Relaxed structures: LaAl2Si2

One point defect at a time was put into LaAl2Si2: Al vacancy; Si-on-Al antisite; La vacancy. The perfect cell has 45 atoms. Its lattice was held, and the atoms relaxed.

LaAl2Si2 (I4/mmm), relaxed in PBEsol:
{"group": "I4/mmm", "cell": {"a": 4.108, "c": 11.138}, "sites": [["Al", "4d", 0, 0.5, 0.25], ["La", "2a", 0, 0, 0], ["Si", "4e", 0, 0, 0.3875]]}

LaAl2Si2 (I4/mmm), relaxed in r2SCAN+SOC:
{"group": "I4/mmm", "cell": {"a": 4.143, "c": 11.215}, "sites": [["Al", "4d", 0, 0.5, 0.25], ["La", "2a", 0, 0, 0], ["Si", "4e", 0, 0, 0.3831]]}

A neutral Al vacancy in LaAl2Si2 (I4/mmm), 45-atom cell, relaxed in r2SCAN:
{"group": "I-4m2", "cell": {"a": 12.435, "c": 11.206}, "sites": [["Al", "2b", 0, 0, 0.5], ["Al", "8g", 0.1625, 0.1625, 0], ["Al", "8g", 0.1666, 0.1666, 0.5], ["Al", "8i", 0, 0.3305, 0.9965], ["Al", "8i", 0, 0.333, 0.4996], ["La", "2c", 0, 0.5, 0.25], ["La", "8h", 0.1659, 0.3341, 0.75], ["La", "8i", 0, 0.1664, 0.2485], ["Si", "4f", 0, 0.5, 0.6316], ["Si", "8i", 0, 0.1634, 0.8676], ["Si", "8i", 0, 0.1669, 0.6335], ["Si", "16j", 0.1665, 0.3321, 0.1314]]}

A neutral Al vacancy in LaAl2Si2 (I4/mmm), 45-atom cell, relaxed in PBEsol:
{"group": "I-4m2", "cell": {"a": 12.325, "c": 11.138}, "sites": [["Al", "2b", 0, 0, 0.5], ["Al", "8g", 0.1628, 0.1628, 0], ["Al", "8g", 0.1669, 0.1669, 0.5], ["Al", "8i", 0, 0.331, 0.9961], ["Al", "8i", 0, 0.3334, 0.4998], ["La", "2c", 0, 0.5, 0.25], ["La", "8h", 0.1662, 0.3338, 0.75], ["La", "8i", 0, 0.1671, 0.2497], ["Si", "4f", 0, 0.5, 0.6377], ["Si", "8i", 0, 0.1616, 0.8643], ["Si", "8i", 0, 0.167, 0.6385], ["Si", "16j", 0.1662, 0.3322, 0.1366]]}

A neutral Al vacancy in LaAl2Si2 (I4/mmm), 45-atom cell, relaxed in r2SCAN+SOC:
{"group": "I-4m2", "cell": {"a": 12.429, "c": 11.215}, "sites": [["Al", "2b", 0, 0, 0.5], ["Al", "8g", 0.1625, 0.1625, 0], ["Al", "8g", 0.1666, 0.1666, 0.5], ["Al", "8i", 0, 0.3304, 0.9964], ["Al", "8i", 0, 0.333, 0.4995], ["La", "2c", 0, 0.5, 0.25], ["La", "8h", 0.1659, 0.3341, 0.75], ["La", "8i", 0, 0.1664, 0.2485], ["Si", "4f", 0, 0.5, 0.6315], ["Si", "8i", 0, 0.1634, 0.8675], ["Si", "8i", 0, 0.1668, 0.6335], ["Si", "16j", 0.1665, 0.3321, 0.1313]]}

A neutral Si-on-Al antisite in LaAl2Si2 (I4/mmm), 45-atom cell, relaxed in r2SCAN:
{"group": "I-4m2", "cell": {"a": 12.435, "c": 11.206}, "sites": [["Al", "2b", 0, 0, 0.5], ["Al", "8g", 0.1652, 0.1652, 0.5], ["Al", "8g", 0.1693, 0.1693, 0], ["Al", "8i", 0, 0.3315, 0.5009], ["Al", "8i", 0, 0.3346, 0.0009], ["La", "2c", 0, 0.5, 0.25], ["La", "8h", 0.1664, 0.3336, 0.75], ["La", "8i", 0, 0.1663, 0.2478], ["Si", "2a", 0, 0, 0], ["Si", "4f", 0, 0.5, 0.6331], ["Si", "8i", 0, 0.1658, 0.8723], ["Si", "8i", 0, 0.1659, 0.6364], ["Si", "16j", 0.1652, 0.3323, 0.366]]}

A neutral Si-on-Al antisite in LaAl2Si2 (I4/mmm), 45-atom cell, relaxed in PBEsol:
{"group": "I-4m2", "cell": {"a": 12.325, "c": 11.138}, "sites": [["Al", "2b", 0, 0, 0.5], ["Al", "8g", 0.1661, 0.1661, 0.5], ["Al", "8g", 0.167, 0.167, 0], ["Al", "8i", 0, 0.3325, 0.5002], ["Al", "8i", 0, 0.3334, 0.9997], ["La", "2c", 0, 0.5, 0.25], ["La", "8h", 0.1664, 0.3336, 0.75], ["La", "8i", 0, 0.1663, 0.2482], ["Si", "2a", 0, 0, 0], ["Si", "4f", 0, 0.5, 0.6379], ["Si", "8i", 0, 0.1653, 0.8638], ["Si", "8i", 0, 0.1665, 0.6394], ["Si", "16j", 0.1662, 0.333, 0.3623]]}

A neutral Si-on-Al antisite in LaAl2Si2 (I4/mmm), 45-atom cell, relaxed in r2SCAN+SOC:
{"group": "I-4m2", "cell": {"a": 12.429, "c": 11.215}, "sites": [["Al", "2b", 0, 0, 0.5], ["Al", "8g", 0.1654, 0.1654, 0.5], ["Al", "8g", 0.1692, 0.1692, 0], ["Al", "8i", 0, 0.3317, 0.5007], ["Al", "8i", 0, 0.3345, 0.0008], ["La", "2c", 0, 0.5, 0.25], ["La", "8h", 0.1664, 0.3336, 0.75], ["La", "8i", 0, 0.1663, 0.2478], ["Si", "2a", 0, 0, 0], ["Si", "4f", 0, 0.5, 0.6332], ["Si", "8i", 0, 0.1658, 0.8719], ["Si", "8i", 0, 0.166, 0.6362], ["Si", "16j", 0.1653, 0.3324, 0.3658]]}

A neutral La vacancy in LaAl2Si2 (I4/mmm), 45-atom cell, relaxed in r2SCAN:
{"group": "I4/mmm", "cell": {"a": 12.435, "c": 11.206}, "sites": [["Al", "4d", 0, 0.5, 0.25], ["Al", "16k", 0.17, 0.33, 0.25], ["Al", "16n", 0, 0.1654, 0.2407], ["La", "8h", 0.165, 0.165, 0.5], ["La", "8i", 0, 0.3352, 0], ["Si", "4e", 0, 0, 0.3699], ["Si", "16m", 0.166, 0.166, 0.112], ["Si", "16n", 0, 0.3306, 0.3766]]}

A neutral La vacancy in LaAl2Si2 (I4/mmm), 45-atom cell, relaxed in PBEsol:
{"group": "I4/mmm", "cell": {"a": 12.325, "c": 11.138}, "sites": [["Al", "4d", 0, 0.5, 0.25], ["Al", "16k", 0.1685, 0.3315, 0.25], ["Al", "16n", 0, 0.1656, 0.2449], ["La", "8h", 0.1661, 0.1661, 0.5], ["La", "8i", 0, 0.3348, 0], ["Si", "4e", 0, 0, 0.381], ["Si", "16m", 0.1651, 0.1651, 0.1104], ["Si", "16n", 0, 0.3317, 0.3847]]}

A neutral La vacancy in LaAl2Si2 (I4/mmm), 45-atom cell, relaxed in r2SCAN+SOC:
{"group": "I4/mmm", "cell": {"a": 12.429, "c": 11.215}, "sites": [["Al", "4d", 0, 0.5, 0.25], ["Al", "16k", 0.17, 0.33, 0.25], ["Al", "16n", 0, 0.1654, 0.2407], ["La", "8h", 0.165, 0.165, 0.5], ["La", "8i", 0, 0.3352, 0], ["Si", "4e", 0, 0, 0.3701], ["Si", "16m", 0.166, 0.166, 0.1118], ["Si", "16n", 0, 0.3305, 0.3764]]}
